Relaxed structures: Rb2NaCrCl6

In Rb2NaCrCl6, one Cr atom in 4 was replaced by Ti, V or Zn. All runs used one cell of 40 atoms, in which the atoms and the lattice relaxed.

Rb2NaCrCl6 (Fm-3m), spin-polarized, relaxed in PBEsol (VASP):
{"group": "Fm-3m", "cell": {"a": 10.053}, "sites": [["Cl", "24e", 0, 0, 0.2686], ["Cr", "4b", 0, 0, 0.5], ["Na", "4a", 0, 0, 0], ["Rb", "8c", 0.25, 0.25, 0.25]]}

Ti substituting for Cr in Rb2NaCrCl6 (Fm-3m), 1 in 4, spin-polarized, relaxed in PBEsol (VASP):
{"group": "Pm-3m", "cell": {"a": 10.088}, "sites": [["Cl", "6e", 0, 0, 0.2679], ["Cl", "6f", 0.2641, 0.5, 0.5], ["Cl", "12h", 0, 0.2311, 0.5], ["Cr", "3d", 0, 0, 0.5], ["Na", "1a", 0, 0, 0], ["Na", "3c", 0, 0.5, 0.5], ["Rb", "8g", 0.2466, 0.2466, 0.2466], ["Ti", "1b", 0.5, 0.5, 0.5]]}

V substituting for Cr in Rb2NaCrCl6 (Fm-3m), 1 in 4, spin-polarized, relaxed in PBEsol (VASP):
{"group": "Pm-3m", "cell": {"a": 10.063}, "sites": [["Cl", "6e", 0, 0, 0.2686], ["Cl", "6f", 0.2659, 0.5, 0.5], ["Cl", "12h", 0, 0.2311, 0.5], ["Cr", "3d", 0, 0, 0.5], ["Na", "1a", 0, 0, 0], ["Na", "3c", 0, 0.5, 0.5], ["Rb", "8g", 0.2496, 0.2496, 0.2496], ["V", "1b", 0.5, 0.5, 0.5]]}

Zn substituting for Cr in Rb2NaCrCl6 (Fm-3m), 1 in 4, spin-polarized, relaxed in PBEsol (VASP):
40
Lattice="0.0158 -10.0794 0.0144 -10.1323 0.0158 0.0256 0.0256 0.0144 -10.0564" pbc="T T T"
Cl -7.795 -5.112 -10.01
Cl -5.168 -2.278 -10.025
Cl -2.742 -0.104 -9.796
Cl -0.075 -7.307 -9.667
Cl 0.022 -4.65 -7.776
Cl -5.271 -10.024 -7.739
Rb -7.45 -7.418 -7.459
Rb -2.661 -7.42 -7.436
Cl -5.035 -5.021 -7.442
Rb -7.426 -2.62 -7.404
Rb -2.645 -2.588 -7.4
Cl -9.936 -0.355 -7.285
Cl -10.049 -7.776 -5.361
Cl -2.274 -10.033 -5.207
Na -5.04 -10.062 -5.004
Cr 0.026 -10.07 -5.017
Cl -5.067 -7.458 -5.014
Cl -7.496 -5.005 -5.018
Zn -5.048 -5.022 -5.012
Cl -2.599 -5.04 -5.005
Na 0.018 -5.03 -5.024
Cl -5.028 -2.587 -5.009
Cl -7.821 -0.012 -4.816
Cl -0.046 -2.269 -4.662
Cl -0.159 -9.69 -2.738
Rb -7.451 -7.457 -2.623
Rb -2.669 -7.424 -2.619
Cl -5.06 -5.024 -2.581
Rb -7.435 -2.625 -2.588
Rb -2.646 -2.627 -2.564
Cl 0.015 -5.41 -2.273
Cl -4.824 -0.021 -2.284
Cl -10.021 -2.738 -0.356
Cl -7.354 -9.941 -0.227
Cr -5.053 -10.069 0.024
Na 0.013 -10.077 0.011
Cl -4.927 -7.767 0.002
Na -5.061 -5.03 0.017
Cr 0.006 -5.038 0.004
Cl -2.3 -4.933 -0.014
